Monoclinic Hf2Pt2S3Se5 from first principles

Hf2Pt2S3Se5 was built from Ti2Pt2S3Se5 (Pm; itself made from PtSe2 by substitution) by replacing Ti by Hf.

How was it computed?
VASP relaxed the cell in r2SCAN+rVV10, with PBE PAW potentials (S, Se, Hf_pv, Pt), a 450 eV cutoff, Gaussian smearing of 0.1 eV. That geometry also served for the hybrid HSE06 (VASP). A copy was also relaxed with rev-vdW-DF2 (VASP).

Computing times, on virtual CPUs of a shared Intel Xeon server
Method | k-points | One run
r2SCAN+rVV10 (VASP) | 5×9×3 | 3.7 min on 4 CPUs
rev-vdW-DF2 (VASP) | 5×9×3 | 3 min on 2 CPUs
HSE06 (VASP) | 3×5×2 | 6.1 min on 16 CPUs
One run is the wall time to compute the 12-atom cell from scratch, at fixed geometry with those k-points, plus any analysis of its bands, orbitals and charges, which differs between methods.

Spin-orbit coupling is left out of the properties listed below, though the crystal holds Pt. The formation energy's elemental references include the S8 molecule. Optical values are for the mean permittivity over polarisations, from direct transitions, broadened by 0.1 eV or more, and lack excitons, local fields and phonons. They have a k-mesh of their own (8×12×4), which can leave them a few per cent off. For HSE06 they come from the transitions of r2SCAN+rVV10, all moved by the difference between the direct gaps, which can jump by a few tenths of an eV where that gap changes its k-point or its bands. The onset of absorption is not the band gap. In tests on known crystals, it was typically 23% too low in PBEsol and 8% too low in r2SCAN, but 9% too high with the hybrid HSE06.

Where are the atoms?
Monoclinic, Pm (No. 6), with a = 6.352 Å, b = 3.669 Å, c = 11.519 Å, β = 90.0°
S 1a (0.667, 0, 0.1289), 1b (0.832, 1/2, 0.3884), 1a (0.334, 0, 0.3891)
Hf 1a (0.998, 0, 0.0074), 1b (0.503, 1/2, 0.0084)
Se 1a (0.667, 0, 0.6063), 1b (0.834, 1/2, 0.8677), 1b (0.166, 1/2, 0.6059), 1a (0.333, 0, 0.8689), 1b (0.167, 1/2, 0.1449)
Pt 1a (0.000, 0, 0.4915), 1b (0.500, 1/2, 0.4927)

What does the calculation predict?
Band gap (eV): r2SCAN+rVV10 gives 0.55, HSE06 gives 0.88, rev-vdW-DF2 gives 0.12
Formation energy (eV/atom): r2SCAN+rVV10 gives −1.046, rev-vdW-DF2 gives −0.922
Volume per atom (Å³): r2SCAN+rVV10 gives 22.37, rev-vdW-DF2 gives 22.10
Onset of strong absorption (10 per μm), in eV: r2SCAN+rVV10 gives 1.68, HSE06 gives 1.96, rev-vdW-DF2 gives 1.39

In r2SCAN+rVV10 the gap is indirect; the valence edge is mainly Se p and S p; the conduction edge is mainly Hf d.